Relaxed structures: InGa2Al5As8

One point defect at a time was put into InGa2Al5As8: Al vacancy (site 1 of 5); Al vacancy (site 2 of 5); In-on-Ga antisite (site 2 of 2). The perfect cell has 32 atoms. Its lattice was held, and the atoms relaxed.

A neutral Al vacancy (site 1 of 5) in InGa2Al5As8 (Cm), 32-atom cell, relaxed in r2SCAN:
31
Lattice="0 8.1019 0 0.6217 -4.0509 -6.9934 -13.2702 -2.0255 0.0086" pbc="T T T"
As -5.172 -2.018 -6.325
As -5.183 2.016 -6.332
Ga -2.7 -1.993 -6.09
Ga -2.705 2.002 -6.088
As -8.502 -4.056 -5.569
As -8.533 -0.003 -5.58
Al -6.101 -0.003 -5.25
Al -6.059 4.052 -5.231
As -12.288 -2.035 -4.735
As -12.197 2.017 -4.589
In -9.686 -2.034 -4.446
In -9.593 2.025 -4.373
As -2.217 -2.033 -3.661
As -2.208 2.034 -3.66
Al 0.234 -2.015 -3.506
Al 0.247 1.997 -3.487
As -5.578 0.004 -2.831
As -5.537 4.047 -2.8
Al -3.117 0.003 -2.593
Al -3.053 4.05 -2.518
As -8.918 -2.029 -1.928
As -8.916 2.024 -1.862
Al -6.456 2.026 -1.711
Al -6.452 6.076 -1.727
As -12.347 -0.008 -1.095
As -12.349 4.093 -1.126
Ga -9.905 -0.017 -0.89
Ga -9.913 4.06 -0.901
As -2.482 0.004 -0.203
As -2.313 4.06 -0.129
Al -0.027 0.008 -0.015

A neutral Al vacancy (site 1 of 5) in InGa2Al5As8 (Cm), 32-atom cell, relaxed in PBEsol:
31
Lattice="0 8.0957 0 0.6156 -4.0479 -6.9814 -13.2512 -2.0239 -0.0014" pbc="T T T"
As -5.148 -2.013 -6.317
As -5.169 2.01 -6.326
Ga -2.675 -1.98 -6.08
Ga -2.686 1.986 -6.081
As -8.489 -4.042 -5.581
As -8.532 -0.004 -5.589
Al -6.095 -0.006 -5.241
Al -6.036 4.05 -5.218
As -12.319 -2.024 -4.848
As -12.192 2.025 -4.606
In -9.721 -2.033 -4.457
In -9.596 2.031 -4.375
As -2.203 -2.032 -3.65
As -2.199 2.033 -3.65
Al 0.256 -1.986 -3.492
Al 0.264 1.984 -3.483
As -5.578 -0.002 -2.824
As -5.513 4.046 -2.786
Al -3.111 0.001 -2.582
Al -3.022 4.048 -2.483
As -8.948 -2.034 -1.94
As -8.909 2.024 -1.87
Al -6.446 2.026 -1.71
Al -6.469 6.065 -1.726
As -12.376 0.087 -1.07
As -12.388 3.978 -1.083
Ga -9.93 -0.012 -0.905
Ga -9.947 4.047 -0.912
As -2.466 0.002 -0.195
Al 0.004 0.006 -0.052
As -2.193 4.055 -0.099

A neutral Al vacancy (site 2 of 5) in InGa2Al5As8 (Cm), 32-atom cell, spin-polarized, relaxed in r2SCAN:
31
Lattice="0 8.1019 0 0.6217 -4.0509 -6.9934 -13.2702 -2.0255 0.0086" pbc="T T T"
As -5.179 -2.026 -6.341
As -5.179 2.026 -6.337
Ga -2.709 2.026 -6.153
Ga -2.723 -2.026 -6.133
As -8.53 -4.054 -5.506
As -8.523 0.001 -5.535
Al -6.091 -0.002 -5.259
Al -6.087 4.052 -5.254
As -12.246 -1.956 -4.556
As -12.252 1.954 -4.557
In -9.666 -2.011 -4.35
In -9.672 2.008 -4.349
As -2.179 2.028 -3.753
As -2.191 -2.025 -3.715
Al 0.261 -2.026 -3.497
As -5.555 0.008 -2.847
As -5.555 4.043 -2.84
Al -3.08 0.008 -2.651
Al -3.079 4.045 -2.648
As -8.902 -2.017 -1.85
As -8.912 2.017 -1.851
Al -6.452 2.023 -1.729
Al -6.436 6.079 -1.734
As -12.335 4.052 -1.096
As -12.332 -0.001 -1.026
Ga -9.87 4.051 -0.859
Ga -9.902 -0.001 -0.835
As -2.454 0.004 -0.265
As -2.452 4.047 -0.262
Al 0 4.066 -0.005
Al -0.004 8.086 -0.006

A neutral Al vacancy (site 2 of 5) in InGa2Al5As8 (Cm), 32-atom cell, spin-polarized, relaxed in PBEsol (doubtful):
31
Lattice="0 8.0957 0 0.6156 -4.0479 -6.9814 -13.2512 -2.0239 -0.0014" pbc="T T T"
Al -12.622 -2.041 -6.961
Al -12.631 2.031 -6.97
As -5.186 -2.028 -6.337
As -5.168 2.027 -6.325
Ga -2.717 -2.022 -6.133
Ga -2.688 2.03 -6.104
As -8.582 -4.062 -5.497
As -8.538 0.001 -5.524
Al -6.09 0 -5.254
Al -6.113 4.045 -5.252
As -12.301 -1.865 -4.493
As -12.325 1.871 -4.504
In -9.703 -2.004 -4.334
In -9.726 1.986 -4.334
As -1.929 2.04 -3.758
As -2.192 -2.017 -3.716
Al 0.268 -2.019 -3.498
As -5.515 0.023 -2.854
As -5.526 4.029 -2.851
Al -3.021 0.065 -2.681
Al -3.03 4 -2.676
As -8.878 -2.015 -1.853
As -8.915 2.007 -1.854
Al -6.447 2.021 -1.739
Al -6.391 6.076 -1.743
As -12.357 -0.008 -1.152
As -12.334 4.045 -1.09
Ga -9.873 4.049 -0.867
Ga -9.93 -0.012 -0.85
As -2.452 0.005 -0.275
As -2.447 4.051 -0.269

A neutral In-on-Ga antisite (site 2 of 2) in InGa2Al5As8 (Cm), 32-atom cell, relaxed in r2SCAN:
32
Lattice="0 8.1019 0 0.6217 -4.0509 -6.9934 -13.2702 -2.0255 0.0086" pbc="T T T"
As -5.205 -2.028 -6.334
As -5.178 2.028 -6.33
Ga -2.773 -2.028 -6.12
Ga -2.734 2.028 -6.115
As -8.523 -4.051 -5.554
As -8.465 0.001 -5.444
Al -6.1 4.048 -5.255
Al -6.057 0.003 -5.232
As -12.19 -2.026 -4.593
As -12.182 2.026 -4.592
In -9.585 -2.029 -4.364
In -9.582 2.03 -4.364
As -2.219 -2.031 -3.714
As -2.189 2.031 -3.698
Al 0.216 -2.029 -3.504
Al 0.254 2.028 -3.479
As -5.514 0.002 -2.83
As -5.58 4.05 -2.839
Al -3.084 0.002 -2.62
Al -3.128 4.049 -2.626
As -8.85 -1.936 -1.898
As -8.854 1.936 -1.899
Al -6.424 2.009 -1.73
Al -6.416 6.093 -1.727
As -12.339 0 -1.084
As -12.499 4.05 -1.098
Ga -9.871 -0.001 -0.868
In -9.899 4.051 -0.874
As -2.479 0.013 -0.228
As -2.495 4.039 -0.236
Al -0.043 0.019 -0.011
Al -0.053 4.031 -0.015

A neutral In-on-Ga antisite (site 2 of 2) in InGa2Al5As8 (Cm), 32-atom cell, relaxed in PBEsol:
32
Lattice="0 8.0957 0 0.6156 -4.0479 -6.9814 -13.2512 -2.0239 -0.0014" pbc="T T T"
As -5.201 -2.026 -6.327
As -5.171 2.027 -6.323
Ga -2.773 -2.026 -6.113
Ga -2.73 2.026 -6.108
As -8.518 -4.048 -5.551
As -8.46 0.001 -5.443
Al -6.096 4.045 -5.252
Al -6.051 0.004 -5.228
As -12.172 -2.024 -4.595
As -12.163 2.024 -4.593
In -9.574 -2.028 -4.363
In -9.571 2.029 -4.363
As -2.219 -2.031 -3.712
As -2.189 2.031 -3.696
Al 0.216 -2.027 -3.499
Al 0.252 2.027 -3.472
As -5.51 0.001 -2.829
As -5.579 4.047 -2.839
Al -3.08 0.002 -2.618
Al -3.127 4.046 -2.624
As -8.843 -1.935 -1.901
As -8.847 1.935 -1.902
Al -6.418 2.008 -1.732
Al -6.409 6.088 -1.727
As -12.32 0 -1.092
As -12.481 4.047 -1.105
Ga -9.862 -0.001 -0.874
In -9.887 4.048 -0.881
As -2.476 0.013 -0.227
As -2.493 4.035 -0.236
Al -0.04 0.021 -0.011
Al -0.051 4.027 -0.016
